Relaxed structures: Sr2CaPbS4

One point defect at a time was put into Sr2CaPbS4: S vacancy (next to 1 Ca, 2 Pb and 3 Sr); Pb-on-Ca antisite; Ca-on-Sr antisite (site 1 of 2). The perfect cell has 32 atoms. Its lattice was held, and the atoms relaxed.

Sr2CaPbS4 (P2/m), relaxed in HSE06:
{"group": "P2/m", "cell": {"a": 7.265, "b": 4.201, "c": 7.301, "beta": 109.43}, "sites": [["Ca", "1e", 0.5, 0.5, 0], ["Pb", "1g", 0.5, 0, 0.5], ["S", "2m", 0.2581, 0, 0.759], ["S", "2n", 0.2533, 0.5, 0.244], ["Sr", "1a", 0, 0, 0], ["Sr", "1f", 0, 0.5, 0.5]]}

A neutral S vacancy (next to 1 Ca, 2 Pb and 3 Sr) in Sr2CaPbS4 (P2/m), 32-atom cell, relaxed in HSE06:
31
Lattice="4.8339 0 6.8869 -7.2647 8.4029 -0.0026 -7.2647 -8.4029 -0.0026" pbc="T T T"
Sr -7.231 0.009 0.035
Ca -3.647 2.101 0.009
Sr -7.231 4.193 0.035
S -9.701 -4.215 1.669
S -6.018 -2.141 1.686
S -9.726 0.033 1.651
S -2.436 0.013 1.671
S -5.995 2.101 1.708
S -9.726 4.168 1.651
S -6.018 6.342 1.686
Pb -4.934 -8.158 3.315
Pb -4.934 -4.446 3.315
Sr -8.466 2.101 3.438
Sr -8.494 -2.1 3.454
Sr -1.229 -2.101 3.456
Pb -4.836 -0.06 3.459
Sr -1.276 2.101 3.512
Pb -4.836 4.262 3.459
S -3.67 -6.302 5.211
S -3.66 -2.022 5.245
S 0.036 0.011 5.23
S -3.655 2.101 5.201
S 0.036 4.19 5.23
S -3.66 6.223 5.245
S 0.02 -4.228 5.267
S -7.244 0.027 5.264
Sr -2.49 -4.12 6.821
Ca -5.923 2.101 6.811
Sr -2.49 8.322 6.821
Ca -6.054 -2.082 6.881
Ca 1.211 -2.119 6.884

A neutral S vacancy (next to 1 Ca, 2 Pb and 3 Sr) in Sr2CaPbS4 (P2/m), 32-atom cell, relaxed in PBEsol:
31
Lattice="4.7761 0 6.8169 -7.1806 8.3118 -0.0007 -7.1806 -8.3118 -0.0007" pbc="T T T"
Sr -7.148 0.003 0.035
Ca -3.602 2.078 0.005
Sr -7.148 4.153 0.035
S -9.615 0.029 1.631
S -9.615 4.127 1.631
S -9.592 -4.169 1.651
S -5.946 -2.116 1.671
S -2.412 0.013 1.651
S -5.926 2.078 1.689
S -5.946 6.272 1.671
Pb -4.876 -8.088 3.282
Pb -4.876 -4.38 3.282
Sr -8.399 -2.075 3.421
Sr -1.218 -2.081 3.422
Pb -4.783 -0.051 3.426
Sr -8.374 2.078 3.405
Pb -4.783 4.207 3.426
Sr -1.257 2.078 3.47
S -3.629 -6.234 5.164
S 0.021 -4.182 5.214
S -3.624 -2.023 5.194
S -7.16 0.026 5.213
S 0.033 0.008 5.181
S -3.612 2.078 5.158
S 0.033 4.148 5.181
S -3.624 6.179 5.194
Ca -5.867 2.078 6.746
Sr -2.454 -4.093 6.766
Ca -5.985 -2.064 6.814
Ca 1.196 -2.092 6.814
Sr -2.454 8.249 6.766

A neutral S vacancy (next to 1 Ca, 2 Pb and 3 Sr) in Sr2CaPbS4 (P2/m), 32-atom cell, relaxed in r2SCAN:
31
Lattice="4.8334 0 6.8949 -7.2664 8.4102 -0.0009 -7.2664 -8.4102 -0.0009" pbc="T T T"
Sr -7.232 0.008 0.038
Ca -3.646 2.103 0.01
Sr -7.232 4.197 0.038
S -9.704 -4.218 1.671
S -6.018 -2.141 1.688
S -9.73 0.033 1.651
S -2.438 0.013 1.672
S -5.994 2.103 1.71
S -9.73 4.172 1.651
S -6.018 6.346 1.688
Pb -4.942 -8.165 3.31
Pb -4.942 -4.451 3.31
Sr -8.47 2.103 3.446
Sr -8.499 -2.099 3.462
Sr -1.232 -2.106 3.462
Pb -4.837 -0.061 3.465
Sr -1.272 2.103 3.516
Pb -4.837 4.266 3.465
S -3.674 -6.308 5.222
S 0.035 0.009 5.241
S -3.655 2.103 5.213
S 0.035 4.196 5.241
S 0.02 -4.232 5.277
S -3.664 -2.029 5.257
S -7.246 0.027 5.276
S -3.664 6.234 5.257
Sr -2.49 -4.129 6.835
Ca -5.925 2.103 6.818
Sr -2.49 8.334 6.835
Ca -6.055 -2.086 6.891
Ca 1.211 -2.119 6.892

A neutral Pb-on-Ca antisite in Sr2CaPbS4 (P2/m), 32-atom cell, relaxed in HSE06:
{"group": "C2/m", "cell": {"a": 14.529, "b": 16.806, "c": 8.414, "beta": 125.09}, "sites": [["Ca", "2b", 0, 0.5, 0], ["Ca", "4g", 0, 0.2502, 0], ["Pb", "2a", 0, 0, 0], ["Pb", "8j", 0.2492, 0.3745, 0.4976], ["S", "4i", 0.2457, 0.5, 0.2442], ["S", "4i", 0.2484, 0.5, 0.7511], ["S", "8j", 0.0001, 0.3755, 0.2401], ["S", "8j", 0.0012, 0.1285, 0.7538], ["S", "8j", 0.2448, 0.2497, 0.2442], ["Sr", "2c", 0, 0, 0.5], ["Sr", "2d", 0, 0.5, 0.5], ["Sr", "4h", 0, 0.2525, 0.5], ["Sr", "8j", 0.2498, 0.3749, 0.0004]]}

A neutral Pb-on-Ca antisite in Sr2CaPbS4 (P2/m), 32-atom cell, relaxed in PBEsol:
{"group": "C2/m", "cell": {"a": 14.361, "b": 16.624, "c": 8.324, "beta": 125.02}, "sites": [["Ca", "2b", 0, 0.5, 0], ["Ca", "4g", 0, 0.2503, 0], ["Pb", "2a", 0, 0, 0], ["Pb", "8j", 0.2494, 0.3746, 0.4978], ["S", "4i", 0.2456, 0.5, 0.2435], ["S", "4i", 0.2483, 0.5, 0.7513], ["S", "8j", 0.0003, 0.3756, 0.7607], ["S", "8j", 0.0013, 0.1289, 0.7538], ["S", "8j", 0.2446, 0.2496, 0.2434], ["Sr", "2c", 0, 0, 0.5], ["Sr", "2d", 0, 0.5, 0.5], ["Sr", "4h", 0, 0.2529, 0.5], ["Sr", "8j", 0.2499, 0.3748, 0.0005]]}

A neutral Pb-on-Ca antisite in Sr2CaPbS4 (P2/m), 32-atom cell, relaxed in r2SCAN:
{"group": "C2/m", "cell": {"a": 14.533, "b": 16.82, "c": 8.42, "beta": 125.04}, "sites": [["Ca", "2b", 0, 0.5, 0], ["Ca", "4g", 0, 0.2503, 0], ["Pb", "2a", 0, 0, 0], ["Pb", "8j", 0.2493, 0.3746, 0.4977], ["S", "4i", 0.2456, 0.5, 0.2438], ["S", "4i", 0.2483, 0.5, 0.7512], ["S", "8j", 0.0001, 0.3756, 0.7605], ["S", "8j", 0.0012, 0.1288, 0.7539], ["S", "8j", 0.2446, 0.2496, 0.2437], ["Sr", "2c", 0, 0, 0.5], ["Sr", "2d", 0, 0.5, 0.5], ["Sr", "4h", 0, 0.2527, 0.5], ["Sr", "8j", 0.2499, 0.3748, 0.0004]]}

A neutral Ca-on-Sr antisite (site 1 of 2) in Sr2CaPbS4 (P2/m), 32-atom cell, relaxed in HSE06:
{"group": "C2/m", "cell": {"a": 14.529, "b": 16.806, "c": 8.414, "beta": 125.09}, "sites": [["Ca", "2a", 0, 0, 0], ["Ca", "8j", 0.2486, 0.1244, 0.9999], ["Pb", "2c", 0, 0, 0.5], ["Pb", "2d", 0, 0.5, 0.5], ["Pb", "4h", 0, 0.2494, 0.5], ["S", "4i", 0.2452, 0, 0.2368], ["S", "4i", 0.249, 0.5, 0.2405], ["S", "8j", 0.0045, 0.3743, 0.7541], ["S", "8j", 0.0046, 0.1215, 0.7622], ["S", "8j", 0.25, 0.2496, 0.7586], ["Sr", "2b", 0, 0.5, 0], ["Sr", "4g", 0, 0.249, 0], ["Sr", "8j", 0.2487, 0.1245, 0.4975]]}

A neutral Ca-on-Sr antisite (site 1 of 2) in Sr2CaPbS4 (P2/m), 32-atom cell, relaxed in PBEsol:
{"group": "C2/m", "cell": {"a": 14.361, "b": 16.624, "c": 8.324, "beta": 125.02}, "sites": [["Ca", "2a", 0, 0, 0], ["Ca", "8j", 0.2489, 0.1244, 0.0001], ["Pb", "2c", 0, 0, 0.5], ["Pb", "2d", 0, 0.5, 0.5], ["Pb", "4h", 0, 0.2486, 0.5], ["S", "4i", 0.2448, 0, 0.2359], ["S", "4i", 0.2489, 0.5, 0.24], ["S", "8j", 0.0048, 0.3742, 0.7549], ["S", "8j", 0.0049, 0.1214, 0.7629], ["S", "8j", 0.2497, 0.2505, 0.2407], ["Sr", "2b", 0, 0.5, 0], ["Sr", "4g", 0, 0.249, 0], ["Sr", "8j", 0.2489, 0.1246, 0.4977]]}

A neutral Ca-on-Sr antisite (site 1 of 2) in Sr2CaPbS4 (P2/m), 32-atom cell, relaxed in r2SCAN:
{"group": "C2/m", "cell": {"a": 14.533, "b": 16.82, "c": 8.42, "beta": 125.04}, "sites": [["Ca", "2a", 0, 0, 0], ["Ca", "8j", 0.2487, 0.1244, 0.9999], ["Pb", "2c", 0, 0, 0.5], ["Pb", "2d", 0, 0.5, 0.5], ["Pb", "4h", 0, 0.2491, 0.5], ["S", "4i", 0.2448, 0, 0.236], ["S", "4i", 0.2489, 0.5, 0.24], ["S", "8j", 0.0048, 0.3743, 0.7545], ["S", "8j", 0.0049, 0.1214, 0.7629], ["S", "8j", 0.2499, 0.2505, 0.2409], ["Sr", "2b", 0, 0.5, 0], ["Sr", "4g", 0, 0.249, 0], ["Sr", "8j", 0.2487, 0.1245, 0.4976]]}
